Relaxed structures: Rh

A uniaxial stress strained pure Rh along [0001]. Positive strain is tensile. The atoms and the rest of the lattice relaxed, so that the only stress is the imposed one.

Rh (P63/mmc), -1% uniaxial strain along [0001], relaxed in PBE (VASP):
{"group": "P6_3/mmc", "cell": {"a": 2.733, "c": 4.341}, "sites": [["Rh", "2c", "1/3", "2/3", 0.25]]}

Rh (P63/mmc), -0.5% uniaxial strain along [0001], relaxed in PBE (VASP):
{"group": "P6_3/mmc", "cell": {"a": 2.729, "c": 4.363}, "sites": [["Rh", "2c", "1/3", "2/3", 0.25]]}

Rh (P63/mmc), +0.5% uniaxial strain along [0001], relaxed in PBE (VASP):
{"group": "P6_3/mmc", "cell": {"a": 2.72, "c": 4.407}, "sites": [["Rh", "2c", "1/3", "2/3", 0.25]]}

Rh (P63/mmc), +1% uniaxial strain along [0001], relaxed in PBE (VASP):
{"group": "P6_3/mmc", "cell": {"a": 2.716, "c": 4.429}, "sites": [["Rh", "2c", "1/3", "2/3", 0.25]]}

Rh (P63/mmc), +1% uniaxial strain along [0001], other dimensions held, relaxed in PBE (VASP):
{"group": "P6_3/mmc", "cell": {"a": 2.724, "c": 4.429}, "sites": [["Rh", "2c", "1/3", "2/3", 0.25]]}
